Relaxed structures: Mg2PtSn

Films of Mg2PtSn with (110) faces were cut to different thicknesses. Each has the bulk's composition, and bare surfaces. Indices refer to the conventional cell of the ordered crystal (P4/mmm). The in-plane lattice was held at the bulk's, and all atoms relaxed.

Mg2PtSn (P4/mmm), relaxed in r2SCAN (VASP):
{"group": "P4/mmm", "cell": {"a": 3.123, "c": 7.874}, "sites": [["Mg", "2g", 0, 0, 0.203], ["Pt", "1c", 0.5, 0.5, 0], ["Sn", "1d", 0.5, 0.5, 0.5]]}

Mg2PtSn (P4/mmm), relaxed in PBEsol (VASP):
{"group": "P4/mmm", "cell": {"a": 3.11, "c": 7.874}, "sites": [["Mg", "2g", 0, 0, 0.2042], ["Pt", "1c", 0.5, 0.5, 0], ["Sn", "1d", 0.5, 0.5, 0.5]]}

Mg2PtSn (P4/mmm), relaxed in vdW-DF2 (VASP):
{"group": "P4/mmm", "cell": {"a": 3.328, "c": 7.8}, "sites": [["Mg", "2g", 0, 0, 0.194], ["Pt", "1c", 0.5, 0.5, 0], ["Sn", "1d", 0.5, 0.5, 0.5]]}

Mg2PtSn (P4/mmm), relaxed in LDA (SIESTA):
{"group": "P4/mmm", "cell": {"a": 3.094, "c": 7.803}, "sites": [["Mg", "2g", 0, 0, 0.2042], ["Pt", "1c", 0.5, 0.5, 0], ["Sn", "1d", 0.5, 0.5, 0.5]]}

The (110) surface of Mg2PtSn (P4/mmm), 4.4 Å film, relaxed in r2SCAN (VASP):
8
Lattice="7.8738 0 0 0 4.4162 0 0 0 15.215" pbc="T T F"
Mg 1.554 2.208 6.41
Mg 6.32 2.208 6.41
Sn 3.937 0 6.545
Pt 0 0 6.698
Pt 0 2.208 8.517
Sn 3.937 2.208 8.67
Mg 1.554 0 8.805
Mg 6.32 0 8.805

The (110) surface of Mg2PtSn (P4/mmm), 4.4 Å film, relaxed in PBEsol (VASP):
8
Lattice="7.8751 0 0 0 4.3982 0 0 0 15.215" pbc="T T F"
Mg 1.571 2.199 6.39
Mg 6.305 2.199 6.39
Sn 3.938 0 6.547
Pt 0 0 6.727
Pt 0 2.199 8.488
Sn 3.938 2.199 8.668
Mg 1.571 0 8.825
Mg 6.305 0 8.825

The (110) surface of Mg2PtSn (P4/mmm), 4.4 Å film, relaxed in vdW-DF2 (VASP):
8
Lattice="7.8051 0 0 0 4.7064 0 0 0 15.215" pbc="T T F"
Mg 1.505 2.353 6.42
Mg 6.3 2.353 6.42
Sn 3.903 0 6.461
Pt 0 0 6.569
Pt 0 2.353 8.646
Mg 1.505 0 8.795
Mg 6.3 0 8.795
Sn 3.903 2.353 8.754

The (110) surface of Mg2PtSn (P4/mmm), 4.4 Å film, relaxed in LDA (SIESTA):
8
Lattice="7.8027 0 0 0 4.3762 0 0 0 15.215" pbc="T T F"
Mg 1.565 2.188 6.395
Mg 6.238 2.188 6.395
Sn 3.901 0 6.537
Pt 0 0 6.738
Pt 0 2.188 8.477
Sn 3.901 2.188 8.678
Mg 1.565 0 8.82
Mg 6.238 0 8.82

The (110) surface of Mg2PtSn (P4/mmm), 6.6 Å film, relaxed in r2SCAN (VASP):
12
Lattice="7.8738 0 0 0 4.4162 0 0 0 17.43" pbc="T T F"
Sn 3.937 0 6.298
Mg 1.555 2.208 6.414
Mg 6.319 2.208 6.414
Pt 0 0 6.783
Mg 1.733 0 8.715
Mg 6.141 0 8.715
Pt 0 2.208 8.715
Sn 3.937 2.208 8.715
Pt 0 0 10.647
Mg 1.555 2.208 11.016
Mg 6.319 2.208 11.016
Sn 3.937 0 11.132

The (110) surface of Mg2PtSn (P4/mmm), 6.6 Å film, relaxed in PBEsol (VASP):
12
Lattice="7.8751 0 0 0 4.3982 0 0 0 17.43" pbc="T T F"
Sn 3.938 0 6.315
Mg 1.555 2.199 6.402
Mg 6.321 2.199 6.402
Pt 0 0 6.811
Mg 1.76 0 8.715
Mg 6.115 0 8.715
Pt 0 2.199 8.715
Sn 3.938 2.199 8.715
Pt 0 0 10.619
Mg 1.555 2.199 11.028
Mg 6.321 2.199 11.028
Sn 3.938 0 11.115

The (110) surface of Mg2PtSn (P4/mmm), 6.6 Å film, relaxed in vdW-DF2 (VASP):
12
Lattice="7.8051 0 0 0 4.7064 0 0 0 17.43" pbc="T T F"
Sn 3.903 0 6.117
Mg 1.536 2.353 6.335
Mg 6.269 2.353 6.335
Pt 0 0 6.59
Mg 1.614 0 8.715
Mg 6.191 0 8.715
Pt 0 2.353 8.715
Sn 3.903 2.353 8.715
Pt 0 0 10.84
Mg 1.536 2.353 11.095
Mg 6.269 2.353 11.095
Sn 3.903 0 11.313

The (110) surface of Mg2PtSn (P4/mmm), 6.6 Å film, relaxed in LDA (SIESTA):
12
Lattice="7.8027 0 0 0 4.3762 0 0 0 17.43" pbc="T T F"
Sn 3.901 0 6.305
Mg 1.549 2.188 6.412
Mg 6.254 2.188 6.412
Pt 0 0 6.824
Mg 1.749 0 8.715
Mg 6.054 0 8.715
Pt 0 2.188 8.715
Sn 3.901 2.188 8.715
Pt 0 0 10.606
Mg 1.549 2.188 11.018
Mg 6.254 2.188 11.018
Sn 3.901 0 11.125

The (110) surface of Mg2PtSn (P4/mmm), 8.9 Å film, relaxed in r2SCAN (VASP):
16
Lattice="7.8738 0 0 0 4.4162 0 0 0 19.645" pbc="T T F"
Sn 3.937 0 6.321
Mg 1.513 2.208 6.442
Mg 6.361 2.208 6.442
Pt 0 0 6.789
Sn 3.937 2.208 8.473
Mg 1.691 0 8.743
Mg 6.183 0 8.743
Pt 0 2.208 8.798
Pt 0 0 10.847
Mg 1.691 2.208 10.902
Mg 6.183 2.208 10.902
Sn 3.937 0 11.172
Pt 0 2.208 12.856
Mg 1.513 0 13.203
Mg 6.361 0 13.203
Sn 3.937 2.208 13.324

The (110) surface of Mg2PtSn (P4/mmm), 8.9 Å film, relaxed in PBEsol (VASP):
16
Lattice="7.8751 0 0 0 4.3982 0 0 0 19.645" pbc="T T F"
Sn 3.938 0 6.358
Mg 1.52 2.199 6.438
Mg 6.355 2.199 6.438
Pt 0 0 6.818
Sn 3.938 2.199 8.52
Mg 1.706 0 8.754
Mg 6.169 0 8.754
Pt 0 2.199 8.796
Pt 0 0 10.849
Mg 1.706 2.199 10.891
Mg 6.169 2.199 10.891
Sn 3.938 0 11.125
Pt 0 2.199 12.827
Mg 1.52 0 13.207
Mg 6.355 0 13.207
Sn 3.938 2.199 13.287

The (110) surface of Mg2PtSn (P4/mmm), 8.9 Å film, relaxed in vdW-DF2 (VASP):
16
Lattice="7.8051 0 0 0 4.7064 0 0 0 19.645" pbc="T T F"
Sn 3.903 0 6.167
Mg 1.479 2.353 6.309
Mg 6.326 2.353 6.309
Pt 0 0 6.478
Sn 3.903 2.353 8.455
Mg 1.567 0 8.636
Mg 6.238 0 8.636
Pt 0 2.353 8.742
Pt 0 0 10.903
Mg 1.567 2.353 11.009
Mg 6.238 2.353 11.009
Sn 3.903 0 11.19
Pt 0 2.353 13.167
Mg 1.479 0 13.336
Mg 6.326 0 13.336
Sn 3.903 2.353 13.478

The (110) surface of Mg2PtSn (P4/mmm), 8.9 Å film, relaxed in LDA (SIESTA):
16
Lattice="7.8027 0 0 0 4.3762 0 0 0 19.645" pbc="T T F"
Sn 3.901 0 6.373
Mg 1.515 2.188 6.448
Mg 6.288 2.188 6.448
Pt 0 0 6.832
Sn 3.901 2.188 8.54
Mg 1.687 0 8.76
Mg 6.116 0 8.76
Pt 0 2.188 8.795
Pt 0 0 10.85
Mg 1.687 2.188 10.885
Mg 6.116 2.188 10.885
Sn 3.901 0 11.105
Pt 0 2.188 12.813
Mg 1.515 0 13.197
Mg 6.288 0 13.197
Sn 3.901 2.188 13.272
